Relaxed structures: CoPtGeSi

Films of CoPtGeSi with (100) faces were cut to different thicknesses. Each has the bulk's composition, and bare surfaces. Indices refer to the conventional cell of the ordered crystal (Pmn21). The in-plane lattice was held at the bulk's, and all atoms relaxed.

The (100) surface of CoPtGeSi (Pmn21), 3.5 Å film, relaxed in r2SCAN (VASP):
8
Lattice="5.3336 0 0 0 6.0115 0 0 0 14.7447" pbc="T T F"
Ge 2.667 3.006 5.938
Si 0 0 6.347
Co 1.336 1.503 7.372
Pt 3.945 1.503 7.372
Pt 1.388 4.509 7.372
Co 3.998 4.509 7.372
Si 0 3.006 8.398
Ge 2.667 0 8.807

The (100) surface of CoPtGeSi (Pmn21), 5.2 Å film, relaxed in r2SCAN (VASP):
12
Lattice="5.3336 0 0 0 6.0115 0 0 0 16.4895" pbc="T T F"
Ge 2.33 2.551 6.497
Pt 1.375 4.802 6.508
Si 4.93 0.262 6.673
Co 4.035 4.248 6.825
Co 1.293 1.33 8.245
Pt 4.059 1.867 8.245
Si 0.39 3.534 8.245
Ge 2.893 5.613 8.245
Co 4.035 4.248 9.665
Si 4.93 0.262 9.816
Ge 2.33 2.551 9.992
Pt 1.375 4.802 9.981

The (100) surface of CoPtGeSi (Pmn21), 7.0 Å film, relaxed in r2SCAN (VASP):
16
Lattice="5.3336 0 0 0 6.0115 0 0 0 18.2342" pbc="T T F"
Ge 2.365 2.557 6.39
Pt 1.484 4.812 6.572
Si 5.014 0.231 6.689
Co 4.106 4.247 6.786
Co 1.337 1.299 8.088
Pt 4.076 1.846 8.133
Si 0.404 3.519 8.21
Ge 3.023 5.535 8.355
Ge 2.31 2.529 9.879
Si 4.93 0.513 10.024
Co 3.996 4.304 10.146
Pt 1.258 4.852 10.101
Co 1.228 1.242 11.448
Si 0.319 3.237 11.546
Pt 3.85 1.806 11.662
Ge 2.969 5.563 11.844

The (100) surface of CoPtGeSi (Pmn21), 8.7 Å film, relaxed in r2SCAN (VASP):
20
Lattice="5.3336 0 0 0 6.0115 0 0 0 19.9789" pbc="T T F"
Ge 2.299 2.556 6.436
Pt 1.407 4.811 6.584
Si 4.955 0.257 6.678
Co 4.064 4.235 6.754
Co 1.298 1.275 8.177
Pt 4.017 1.843 8.179
Si 0.352 3.479 8.201
Ge 3.012 5.539 8.301
Si 4.999 0.552 9.989
Ge 2.272 2.501 9.989
Co 3.991 4.228 9.989
Pt 1.241 4.847 9.989
Ge 3.012 5.539 11.677
Co 1.298 1.275 11.802
Pt 4.017 1.843 11.8
Si 0.352 3.479 11.778
Co 4.064 4.235 13.225
Si 4.955 0.257 13.301
Pt 1.407 4.811 13.395
Ge 2.299 2.556 13.543

The (100) surface of CoPtGeSi (Pmn21), 8.7 Å film, relaxed in PBEsol (GPAW):
20
Lattice="5.3209 0 0 0 5.9822 0 0 0 19.9789" pbc="T T F"
Ge 2.289 2.527 6.429
Pt 1.418 4.79 6.569
Si 4.949 0.269 6.679
Co 4.055 4.207 6.744
Co 1.279 1.251 8.17
Pt 3.988 1.846 8.187
Si 0.34 3.482 8.212
Ge 3.007 5.503 8.31
Si 5.022 0.587 9.989
Ge 2.256 2.472 9.989
Co 3.996 4.175 9.989
Pt 1.253 4.837 9.989
Ge 3.007 5.503 11.669
Co 1.279 1.251 11.809
Pt 3.988 1.846 11.792
Si 0.34 3.482 11.767
Co 4.055 4.207 13.235
Si 4.949 0.269 13.3
Pt 1.418 4.79 13.41
Ge 2.289 2.527 13.55
